RePt3 (P63/mmc)

RePt3 was derived from WIr3 (P63/mmc) by replacing W by Re, then replacing Ir by Pt.

The geometry is from PBEsol (our DFT code, 420 eV cutoff) under symmetry constraints. Values from the hybrid HSE06 (our DFT code) and the machine-learned potential SevenNet-0 follow a separate relaxation.

Computing times, on virtual CPUs of a shared AMD EPYC server
Method | k-points | One run
PBEsol (our DFT code) | 8×8×8 | 40 s on 1 CPU
r2SCAN (our DFT code) | 8×8×8 | 31 s on 1 CPU
MS1 (VASP) | 8×8×8 | not given
HSE06 (our DFT code) | 7×7×7 | 40 s on 8 CPUs
SevenNet-0 | n/a | under 1 s on 1 CPU
One run is the wall time to compute the 8-atom cell from scratch, at fixed geometry with those k-points, plus any analysis of its bands, orbitals and charges, which differs between methods.

HSE06 tends to make a metal's bands too wide and its moments too large, so a GGA is often nearer to measurement. The density of states is a broadened average over interpolated bands, and can be 20% or more from the value at the Fermi level itself.

Property | Method and value
Formation energy (eV/atom) | PBEsol gives 0.023, HSE06 gives 0.023, SevenNet-0 gives −0.095
Volume per atom (Å³) | PBEsol gives 14.87, HSE06 gives 14.91, SevenNet-0 gives 15.38
Bulk modulus (GPa) | PBEsol gives 317, HSE06 gives 315
Density of states at E_F (states/eV per atom) | PBEsol gives 0.93, HSE06 gives 0.56
Shear modulus (GPa) | PBEsol gives 117, HSE06 gives 117
Debye temperature from elasticity (K) | PBEsol gives 317, HSE06 gives 317
Highest phonon at Γ (cm⁻¹) | PBEsol gives 187, HSE06 gives 192, SevenNet-0 gives 153

It has no band gap in PBEsol, and the states at the Fermi level are mainly Re d and Pt d. It has none in HSE06 either.

A sample of this composition has been made, with a cell that fits Fm-3m (Korolkov et al., 2006).

At 0 K, PBEsol finds no imaginary vibration at the zone centre, though SevenNet-0 finds it unstable against strain. In PBEsol it is unstable against its elements.

The crystal is hexagonal (P63/mmc). Its primitive cell in fractional coordinates:
a, b, c = 5.502, 5.502, 4.537 Å; α, β, γ = 90°, 90°, 120°
Re 0.3333 0.6667 0.25
Re 0.6667 0.3333 0.75
Pt 0.8286 0.6571 0.25
Pt 0.1714 0.3429 0.75
Pt 0.1714 0.8286 0.75
Pt 0.8286 0.1714 0.25
Pt 0.3429 0.1714 0.25
Pt 0.6571 0.8286 0.75